Relaxed structures: Sn4GeS3Te2

One point defect at a time was put into Sn4GeS3Te2: Sn vacancy (site 3 of 4); Ge interstitial. The perfect cell has 30 atoms. Its lattice was held, and the atoms relaxed.

Sn4GeS3Te2 (Cm), relaxed in PBEsol:
{"group": "Cm", "cell": {"a": 7.203, "b": 4.159, "c": 17.234, "beta": 98.01}, "sites": [["Ge", "2a", 0.4885, 0.5, 0.9778], ["S", "2a", 0.006, 0.5, 0.5123], ["S", "2a", 0.2996, 0, 0.8896], ["S", "2a", 0.4035, 0.5, 0.7013], ["Sn", "2a", 0.0994, 0.5, 0.8044], ["Sn", "2a", 0.2051, 0, 0.6151], ["Sn", "2a", 0.3085, 0.5, 0.4269], ["Sn", "2a", 0.3964, 0, 0.1954], ["Te", "2a", 0.1022, 0, 0.3052], ["Te", "2a", 0.191, 0.5, 0.072]]}

A neutral Sn vacancy (site 3 of 4) in Sn4GeS3Te2 (Cm), 30-atom cell, relaxed in PBEsol:
29
Lattice="6.2383 -3.6017 0 6.2383 3.6017 0 -2.0794 1.2006 17.0656" pbc="T T T"
Te 4.192 -2.398 1.262
Te 2.093 1.17 1.262
Te 6.23 1.205 1.25
Sn 6.238 -1.254 3.392
Sn 2.126 -1.173 3.392
Sn 4.099 2.436 3.404
Te 4.191 0.015 5.165
Te 8.283 0.02 5.195
Te 6.241 3.566 5.165
Sn 2.071 1.206 7.297
Sn 10.388 1.205 7.297
S 4.004 2.491 8.745
S 6.236 -1.389 8.771
S 2.242 -1.104 8.771
Sn -0.019 0.036 10.407
Sn 4.119 -0.001 10.407
Sn 8.331 -0.007 10.404
S 4.162 -2.381 11.904
S 2.064 1.188 11.904
S 6.278 1.178 12.148
Sn 6.241 -1.132 13.688
Sn 4.188 2.384 13.681
Sn 8.259 2.365 13.688
S 8.303 0.009 15.201
S 4.243 0.083 15.196
S 6.208 3.487 15.196
Ge 6.194 1.226 16.63
Ge 2.119 1.224 16.735
Ge 10.396 1.154 16.735

A neutral Ge interstitial in Sn4GeS3Te2 (Cm), 30-atom cell, relaxed in PBEsol:
31
Lattice="6.2383 -3.6017 0 6.2383 3.6017 0 -2.0794 1.2006 17.0656" pbc="T T T"
Te 4.306 -2.376 1.539
Te 6.346 1.002 1.508
Te 2.116 1.141 1.707
Sn 4.278 2.362 3.409
Sn 6.291 -1.277 3.502
Sn 2.138 -1.232 3.482
Te 4.195 -0.081 5.346
Te 6.299 3.504 5.442
Te 8.419 -0.095 5.492
Sn 2.162 1.139 7.34
Sn 6.309 1.108 7.321
Sn 10.417 1.137 7.338
S 6.538 -1.215 8.936
S 8.311 2.144 8.868
S 4.034 2.422 8.894
Sn 4.183 -0.058 10.365
Sn 0.027 0.008 10.365
Sn 8.405 -0.067 10.482
S 2.096 0.718 11.854
S 5.799 1.364 12.04
S 4.674 -2.126 12.051
Sn 6.665 -0.893 13.227
Sn 8.155 2.283 13.55
Sn 4.012 2.699 13.568
S 3.4 0.455 14.955
S 6.139 3.157 15.211
Ge 5.254 -0.713 15.609
S 8.516 0.116 15.788
Ge 6.462 1.267 16.751
Ge 2.113 1.459 16.896
Ge 4.136 4.659 17.038
